Relaxed structures: NbW3Mo2

A uniaxial stress strained NbW3Mo2 along [010]. Positive strain is tensile. Indices refer to the conventional cell of the ordered crystal (Amm2). The atoms and the rest of the lattice relaxed, so that the only stress is the imposed one.

NbW3Mo2 (Amm2), relaxed in r2SCAN (VASP):
{"group": "Amm2", "cell": {"a": 3.183, "b": 4.516, "c": 13.486}, "sites": [["Mo", "2a", 0, 0, 0.001], ["Mo", "2b", 0.5, 0, 0.1644], ["Nb", "2a", 0, 0, 0.3326], ["W", "2a", 0, 0, 0.6663], ["W", "2b", 0.5, 0, 0.5019], ["W", "2b", 0.5, 0, 0.8337]]}

NbW3Mo2 (Amm2), relaxed in PBEsol (VASP):
{"group": "Amm2", "cell": {"a": 3.162, "b": 4.483, "c": 13.404}, "sites": [["Mo", "2a", 0, 0, 0.001], ["Mo", "2b", 0.5, 0, 0.1646], ["Nb", "2a", 0, 0, 0.3327], ["W", "2a", 0, 0, 0.6662], ["W", "2b", 0.5, 0, 0.5017], ["W", "2b", 0.5, 0, 0.8337]]}

NbW3Mo2 (Amm2), +0.75% uniaxial strain along [010], relaxed in r2SCAN (VASP):
{"group": "Amm2", "cell": {"a": 3.179, "b": 4.55, "c": 13.445}, "sites": [["Mo", "2a", 0, 0, 0.001], ["Mo", "2b", 0.5, 0, 0.1644], ["Nb", "2a", 0, 0, 0.3326], ["W", "2a", 0, 0, 0.6663], ["W", "2b", 0.5, 0, 0.502], ["W", "2b", 0.5, 0, 0.8338]]}

NbW3Mo2 (Amm2), +0.75% uniaxial strain along [010], relaxed in PBEsol (VASP):
{"group": "Amm2", "cell": {"a": 3.158, "b": 4.517, "c": 13.364}, "sites": [["Mo", "2a", 0, 0, 0.001], ["Mo", "2b", 0.5, 0, 0.1645], ["Nb", "2a", 0, 0, 0.3326], ["W", "2a", 0, 0, 0.6663], ["W", "2b", 0.5, 0, 0.5018], ["W", "2b", 0.5, 0, 0.8338]]}

NbW3Mo2 (Amm2), +1.5% uniaxial strain along [010], relaxed in r2SCAN (VASP):
{"group": "Amm2", "cell": {"a": 3.175, "b": 4.584, "c": 13.405}, "sites": [["Mo", "2a", 0, 0, 0.001], ["Mo", "2b", 0.5, 0, 0.1643], ["Nb", "2a", 0, 0, 0.3325], ["W", "2a", 0, 0, 0.6664], ["W", "2b", 0.5, 0, 0.502], ["W", "2b", 0.5, 0, 0.8338]]}

NbW3Mo2 (Amm2), +1.5% uniaxial strain along [010], relaxed in PBEsol (VASP):
{"group": "Amm2", "cell": {"a": 3.153, "b": 4.55, "c": 13.327}, "sites": [["Mo", "2a", 0, 0, 0.001], ["Mo", "2b", 0.5, 0, 0.1645], ["Nb", "2a", 0, 0, 0.3326], ["W", "2a", 0, 0, 0.6663], ["W", "2b", 0.5, 0, 0.5018], ["W", "2b", 0.5, 0, 0.8338]]}

NbW3Mo2 (Amm2), +2.25% uniaxial strain along [010], relaxed in r2SCAN (VASP):
{"group": "Amm2", "cell": {"a": 3.171, "b": 4.618, "c": 13.367}, "sites": [["Mo", "2a", 0, 0, 0.001], ["Mo", "2b", 0.5, 0, 0.1642], ["Nb", "2a", 0, 0, 0.3325], ["W", "2a", 0, 0, 0.6664], ["W", "2b", 0.5, 0, 0.5021], ["W", "2b", 0.5, 0, 0.8338]]}

NbW3Mo2 (Amm2), +2.25% uniaxial strain along [010], relaxed in PBEsol (VASP):
{"group": "Amm2", "cell": {"a": 3.149, "b": 4.584, "c": 13.291}, "sites": [["Mo", "2a", 0, 0, 0.001], ["Mo", "2b", 0.5, 0, 0.1644], ["Nb", "2a", 0, 0, 0.3325], ["W", "2a", 0, 0, 0.6664], ["W", "2b", 0.5, 0, 0.5018], ["W", "2b", 0.5, 0, 0.8339]]}

NbW3Mo2 (Amm2), +2.25% uniaxial strain along [010], other dimensions held, relaxed in r2SCAN (VASP):
{"group": "Amm2", "cell": {"a": 3.183, "b": 4.618, "c": 13.487}, "sites": [["Mo", "2a", 0, 0, 0.0009], ["Mo", "2b", 0.5, 0, 0.1642], ["Nb", "2a", 0, 0, 0.3326], ["W", "2a", 0, 0, 0.6664], ["W", "2b", 0.5, 0, 0.5022], ["W", "2b", 0.5, 0, 0.8338]]}

NbW3Mo2 (Amm2), +2.25% uniaxial strain along [010], other dimensions held, relaxed in PBEsol (VASP):
{"group": "Amm2", "cell": {"a": 3.162, "b": 4.584, "c": 13.403}, "sites": [["Mo", "2a", 0, 0, 0.001], ["Mo", "2b", 0.5, 0, 0.1644], ["Nb", "2a", 0, 0, 0.3326], ["W", "2a", 0, 0, 0.6664], ["W", "2b", 0.5, 0, 0.502], ["W", "2b", 0.5, 0, 0.8338]]}
